Relaxed structures: IrSn2

The amount of Sb in IrSn2 was varied, by putting it in place of one Sn atom in cells of 24, 12 and 6 atoms. In each cell the atoms and the lattice relaxed.

Sb substituting for Sn in IrSn2 (Fm-3m), 6.25% Sb, relaxed in PBEsol (GPAW):
{"group": "F-43m", "cell": {"a": 12.681}, "sites": [["Ir", "16e", 0.1247, 0.1247, 0.1247], ["Ir", "16e", 0.1259, 0.1259, 0.6259], ["Sb", "4d", 0.25, 0.25, 0.75], ["Sn", "4a", 0, 0, 0], ["Sn", "4b", 0, 0, 0.5], ["Sn", "4c", 0.25, 0.25, 0.25], ["Sn", "24f", 0, 0, 0.2501], ["Sn", "24g", 0.0017, 0.25, 0.25]]}

Sb substituting for Sn in IrSn2 (Fm-3m), 12.5% Sb, relaxed in PBEsol (GPAW):
{"group": "P-43m", "cell": {"a": 6.344}, "sites": [["Ir", "4e", 0.2512, 0.2512, 0.2512], ["Sb", "1b", 0.5, 0.5, 0.5], ["Sn", "1a", 0, 0, 0], ["Sn", "3c", 0, 0.5, 0.5], ["Sn", "3d", 0, 0, 0.5]]}

Sb substituting for Sn in IrSn2 (Fm-3m), 25% Sb, relaxed in PBEsol (GPAW):
6
Lattice="0 -3.1748 -3.1748 0 -3.1748 3.1748 -6.3437 0 0" pbc="T T T"
Sn -4.758 -1.587 -1.587
Sb -1.586 -1.587 -1.587
Ir -3.153 -3.175 0
Ir -0.018 0 0
Sn -4.758 -1.587 1.587
Sn -1.586 -1.587 1.587
